Relaxed structures: InGaN2

In InGaN2, a fraction x of the Ga atoms was replaced by Al. Every composition used one cell of 12 atoms with 3 of these sites, and the atoms and the lattice relaxed.

In3AlGa2N6 (Cm), relaxed in PBEsol (VASP):
{"group": "Cm", "cell": {"a": 12.307, "b": 3.33, "c": 7.982, "beta": 105.1}, "sites": [["Al", "2a", 0.1071, 0.5, 0.7182], ["Ga", "2a", 0.3918, 0.5, 0.7688], ["Ga", "2a", 0.4473, 0.5, 0.4016], ["In", "2a", 0.0505, 0.5, 0.1067], ["In", "2a", 0.2232, 0, 0.4551], ["In", "2a", 0.2804, 0, 0.046], ["N", "2a", 0.0897, 0, 0.5876], ["N", "2a", 0.1549, 0, 0.183], ["N", "2a", 0.2592, 0.5, 0.8694], ["N", "2a", 0.331, 0.5, 0.5231], ["N", "2a", 0.4314, 0, 0.2612], ["N", "2a", 0.4836, 0, 0.8293]]}

In3Al2GaN6 (Cm), relaxed in PBEsol (VASP):
{"group": "Cm", "cell": {"a": 12.258, "b": 3.315, "c": 7.936, "beta": 105.01}, "sites": [["Al", "2a", 0.3913, 0.5, 0.7674], ["Al", "2a", 0.4464, 0.5, 0.401], ["Ga", "2a", 0.1058, 0.5, 0.7181], ["In", "2a", 0.0491, 0.5, 0.1085], ["In", "2a", 0.2261, 0, 0.4553], ["In", "2a", 0.2821, 0, 0.0466], ["N", "2a", 0.0868, 0, 0.5765], ["N", "2a", 0.155, 0, 0.1817], ["N", "2a", 0.2642, 0.5, 0.8692], ["N", "2a", 0.3356, 0.5, 0.526], ["N", "2a", 0.4314, 0, 0.2692], ["N", "2a", 0.4762, 0, 0.8303]]}

InAlN2 (Cm), relaxed in PBEsol (VASP):
{"group": "Cm", "cell": {"a": 12.189, "b": 3.302, "c": 7.91, "beta": 104.99}, "sites": [["Al", "2a", 0.1061, 0.5, 0.7177], ["Al", "2a", 0.3922, 0.5, 0.7671], ["Al", "2a", 0.447, 0.5, 0.4022], ["In", "2a", 0.049, 0.5, 0.107], ["In", "2a", 0.2248, 0, 0.4569], ["In", "2a", 0.2817, 0, 0.0452], ["N", "2a", 0.0866, 0, 0.584], ["N", "2a", 0.1553, 0, 0.1828], ["N", "2a", 0.2615, 0.5, 0.865], ["N", "2a", 0.3349, 0.5, 0.5257], ["N", "2a", 0.4316, 0, 0.2689], ["N", "2a", 0.4793, 0, 0.8275]]}
